Relaxed structures: Sn2O3

In Sn2O3, a fraction x of the Sn atoms was replaced by Ge. Every composition used one cell of 10 atoms with 4 of these sites, and the atoms and the lattice relaxed.

Sn2O3 (R-3), relaxed in r2SCAN+rVV10 (VASP):
{"group": "R-3", "cell": {"a": 5.326, "c": 20.463}, "sites": [["O", "18f", 0.001, 0.3471, 0.0545], ["Sn", "6c", 0, 0, 0.1083], ["Sn", "6c", 0, 0, 0.3331]]}

Sn2O3 (R-3), relaxed in rev-vdW-DF2 (VASP):
{"group": "R-3", "cell": {"a": 5.395, "c": 20.526}, "sites": [["O", "18f", 0.0004, 0.3497, 0.0551], ["Sn", "6c", 0, 0, 0.1079], ["Sn", "6c", 0, 0, 0.3333]]}

Sn2O3 (R-3), relaxed in vdW-DF (SIESTA):
{"group": "R-3", "cell": {"a": 5.575, "c": 20.391}, "sites": [["O", "18f", 0.0004, 0.6441, 0.9428], ["Sn", "6c", 0, 0, 0.109], ["Sn", "6c", 0, 0, 0.3336]]}

Sn3GeO6 (R3), relaxed in r2SCAN+rVV10 (VASP):
{"group": "R3", "cell": {"a": 5.275, "c": 19.899}, "sites": [["Ge", "3a", 0, 0, 0.8965], ["O", "9b", 0.0011, 0.6515, 0.055], ["O", "9b", 0.005, 0.3372, 0.6098], ["Sn", "3a", 0, 0, 0.1117], ["Sn", "3a", 0, 0, 0.3317], ["Sn", "3a", 0, 0, 0.6657]]}

Sn3GeO6 (R3), relaxed in rev-vdW-DF2 (VASP):
{"group": "R3", "cell": {"a": 5.346, "c": 19.944}, "sites": [["Ge", "3a", 0, 0, 0.8965], ["O", "9b", 0.0004, 0.6483, 0.0556], ["O", "9b", 0.0017, 0.3347, 0.6092], ["Sn", "3a", 0, 0, 0.1115], ["Sn", "3a", 0, 0, 0.3321], ["Sn", "3a", 0, 0, 0.6654]]}

SnGeO3 (R-3), relaxed in r2SCAN+rVV10 (VASP):
{"group": "R-3", "cell": {"a": 5.228, "c": 19.251}, "sites": [["Ge", "6c", 0, 0, 0.107], ["O", "18f", 0.0009, 0.3358, 0.7244], ["Sn", "6c", 0, 0, 0.3328]]}

SnGeO3 (R-3), relaxed in rev-vdW-DF2 (VASP):
{"group": "R-3", "cell": {"a": 5.298, "c": 19.355}, "sites": [["Ge", "6c", 0, 0, 0.1067], ["O", "18f", 0.0006, 0.6657, 0.0582], ["Sn", "6c", 0, 0, 0.3332]]}

SnGeO3 (R-3), relaxed in vdW-DF (SIESTA):
{"group": "R-3", "cell": {"a": 5.488, "c": 19.104}, "sites": [["Ge", "6c", 0, 0, 0.1085], ["O", "18f", 0.0011, 0.6586, 0.9394], ["Sn", "6c", 0, 0, 0.3341]]}

SnGe3O6 (R3), relaxed in rev-vdW-DF2 (VASP):
{"group": "R3", "cell": {"a": 5.11, "c": 19.452}, "sites": [["Ge", "3a", 0, 0, 0.1056], ["Ge", "3a", 0, 0, 0.3333], ["Ge", "3a", 0, 0, 0.8946], ["O", "9b", 0.0214, 0.6672, 0.944], ["O", "9b", 0.0225, 0.3551, 0.0558], ["Sn", "3a", 0, 0, 0.6668]]}

Ge2O3 (R-3), relaxed in vdW-DF (SIESTA):
{"group": "R-3", "cell": {"a": 5.07, "c": 20.046}, "sites": [["Ge", "6c", 0, 0, 0.1035], ["Ge", "6c", 0, 0, "1/3"], ["O", "18f", 0.0002, 0.3588, 0.0541]]}
